Relaxed structures: Mg2Ge

Films of Mg2Ge with (110) faces were cut to different thicknesses. Each has the bulk's composition, and bare surfaces. The in-plane lattice was held at the bulk's, and all atoms relaxed.

The (110) surface of Mg2Ge (Fm-3m), 6.7 Å film, relaxed in r2SCAN (our DFT code):
9
Lattice="4.5019 0 0 0 6.3667 0 0 0 17.4998" pbc="T T F"
Ge 2.251 3.183 6.397
Mg 0 1.739 6.592
Mg 0 4.627 6.592
Ge 0 0 8.75
Mg 2.251 1.66 8.75
Mg 2.251 4.707 8.75
Mg 0 1.739 10.908
Mg 0 4.627 10.908
Ge 2.251 3.183 11.103

The (110) surface of Mg2Ge (Fm-3m), 6.7 Å film, relaxed in PBEsol (our DFT code):
9
Lattice="4.4998 0 0 0 6.3637 0 0 0 17.4998" pbc="T T F"
Ge 2.25 3.182 6.377
Mg 0 1.708 6.557
Mg 0 4.656 6.557
Ge 0 0 8.75
Mg 2.25 1.669 8.75
Mg 2.25 4.695 8.75
Mg 0 1.708 10.943
Mg 0 4.656 10.943
Ge 2.25 3.182 11.123

The (110) surface of Mg2Ge (Fm-3m), 6.7 Å film, relaxed in LDA (VASP):
9
Lattice="4.4581 0 0 0 6.3047 0 0 0 17.4998" pbc="T T F"
Ge 2.229 3.152 6.41
Mg 0 1.691 6.569
Mg 0 4.614 6.569
Ge 0 0 8.75
Mg 2.229 1.649 8.75
Mg 2.229 4.655 8.75
Mg 0 1.691 10.93
Mg 0 4.614 10.93
Ge 2.229 3.152 11.09

The (110) surface of Mg2Ge (Fm-3m), 9.0 Å film, relaxed in r2SCAN (our DFT code):
12
Lattice="4.5019 0 0 0 6.3667 0 0 0 19.7497" pbc="T T F"
Ge 2.251 3.183 6.486
Mg 0 1.723 6.601
Mg 0 4.644 6.601
Ge 0 0 8.686
Mg 2.251 1.607 8.746
Mg 2.251 4.759 8.746
Mg 0 1.576 11.003
Mg 0 4.791 11.003
Ge 2.251 3.183 11.064
Mg 2.251 1.46 13.149
Mg 2.251 4.906 13.149
Ge 0 0 13.264

The (110) surface of Mg2Ge (Fm-3m), 9.0 Å film, relaxed in PBEsol (our DFT code):
12
Lattice="4.4998 0 0 0 6.3637 0 0 0 19.7497" pbc="T T F"
Ge 2.25 3.182 6.47
Mg 0 1.712 6.596
Mg 0 4.651 6.596
Ge 0 0 8.69
Mg 2.25 1.61 8.746
Mg 2.25 4.754 8.746
Mg 0 1.572 11.003
Mg 0 4.792 11.003
Ge 2.25 3.182 11.06
Mg 2.25 1.47 13.153
Mg 2.25 4.894 13.153
Ge 0 0 13.28

The (110) surface of Mg2Ge (Fm-3m), 9.0 Å film, relaxed in LDA (VASP):
12
Lattice="4.4581 0 0 0 6.3047 0 0 0 19.7497" pbc="T T F"
Ge 2.229 3.152 6.511
Mg 0 1.696 6.62
Mg 0 4.609 6.62
Ge 0 0 8.7
Mg 2.229 1.593 8.759
Mg 2.229 4.712 8.759
Mg 0 1.559 10.99
Ge 2.229 3.152 11.049
Mg 0 4.745 10.99
Mg 2.229 1.457 13.13
Mg 2.229 4.848 13.13
Ge 0 0 13.239

The (110) surface of Mg2Ge (Fm-3m), 11.2 Å film, relaxed in r2SCAN (our DFT code):
15
Lattice="4.5019 0 0 0 6.3667 0 0 0 21.9996" pbc="T T F"
Ge 2.251 3.183 6.438
Mg 0 1.731 6.592
Mg 0 4.636 6.592
Ge 0 0 8.711
Mg 2.251 1.627 8.728
Mg 2.251 4.739 8.728
Mg 0 1.613 11
Ge 2.251 3.183 11
Mg 0 4.753 11
Ge 0 0 13.289
Mg 2.251 1.627 13.272
Mg 2.251 4.739 13.272
Mg 0 1.731 15.407
Mg 0 4.636 15.407
Ge 2.251 3.183 15.561

The (110) surface of Mg2Ge (Fm-3m), 11.2 Å film, relaxed in PBEsol (our DFT code):
15
Lattice="4.4998 0 0 0 6.3637 0 0 0 21.9996" pbc="T T F"
Ge 2.25 3.182 6.417
Mg 0 1.721 6.588
Mg 0 4.643 6.588
Ge 0 0 8.714
Mg 2.25 1.632 8.725
Mg 2.25 4.732 8.725
Mg 0 1.613 11
Ge 2.25 3.182 11
Mg 0 4.751 11
Ge 0 0 13.285
Mg 2.25 1.632 13.275
Mg 2.25 4.732 13.275
Mg 0 1.721 15.412
Mg 0 4.643 15.412
Ge 2.25 3.182 15.583

The (110) surface of Mg2Ge (Fm-3m), 11.2 Å film, relaxed in LDA (VASP):
15
Lattice="4.4581 0 0 0 6.3047 0 0 0 21.9996" pbc="T T F"
Ge 2.229 3.152 6.47
Mg 0 1.704 6.621
Mg 0 4.601 6.621
Ge 0 0 8.735
Mg 2.229 1.614 8.748
Mg 2.229 4.69 8.748
Mg 0 1.597 11
Ge 2.229 3.152 11
Mg 0 4.707 11
Ge 0 0 13.265
Mg 2.229 1.614 13.252
Mg 2.229 4.69 13.252
Mg 0 1.704 15.378
Mg 0 4.601 15.378
Ge 2.229 3.152 15.53

The (110) surface of Mg2Ge (Fm-3m), 13.5 Å film, relaxed in r2SCAN (our DFT code):
18
Lattice="4.5019 0 0 0 6.3667 0 0 0 24.2495" pbc="T T F"
Ge 2.251 3.183 6.468
Mg 0 1.726 6.594
Mg 0 4.641 6.594
Ge 0 0 8.694
Mg 2.251 1.618 8.739
Mg 2.251 4.749 8.739
Mg 0 1.599 10.989
Ge 2.251 3.183 11.038
Mg 0 4.767 10.989
Ge 0 0 13.212
Mg 2.251 1.584 13.26
Mg 2.251 4.783 13.26
Mg 0 1.566 15.51
Mg 0 4.801 15.51
Ge 2.251 3.183 15.556
Mg 2.251 1.457 17.655
Mg 2.251 4.909 17.655
Ge 0 0 17.782

The (110) surface of Mg2Ge (Fm-3m), 13.5 Å film, relaxed in PBEsol (our DFT code):
18
Lattice="4.4998 0 0 0 6.3637 0 0 0 24.2495" pbc="T T F"
Ge 2.25 3.182 6.452
Mg 0 1.715 6.59
Mg 0 4.649 6.59
Ge 0 0 8.697
Mg 2.25 1.621 8.739
Mg 2.25 4.743 8.739
Mg 0 1.599 10.988
Ge 2.25 3.182 11.039
Mg 0 4.765 10.988
Ge 0 0 13.21
Mg 2.25 1.583 13.262
Mg 2.25 4.781 13.262
Mg 0 1.561 15.51
Mg 0 4.803 15.51
Ge 2.25 3.182 15.552
Mg 2.25 1.467 17.66
Mg 2.25 4.897 17.66
Ge 0 0 17.797

The (110) surface of Mg2Ge (Fm-3m), 13.5 Å film, relaxed in LDA (VASP):
18
Lattice="4.4581 0 0 0 6.3047 0 0 0 24.2495" pbc="T T F"
Ge 2.229 3.152 6.514
Mg 0 1.698 6.634
Mg 0 4.607 6.634
Ge 0 0 8.728
Mg 2.229 1.604 8.772
Mg 2.229 4.701 8.772
Mg 0 1.584 10.997
Ge 2.229 3.152 11.049
Mg 0 4.721 10.997
Ge 0 0 13.201
Mg 2.229 1.568 13.252
Mg 2.229 4.736 13.252
Mg 0 1.549 15.477
Ge 2.229 3.152 15.521
Mg 0 4.756 15.477
Mg 2.229 1.454 17.616
Mg 2.229 4.851 17.616
Ge 0 0 17.736
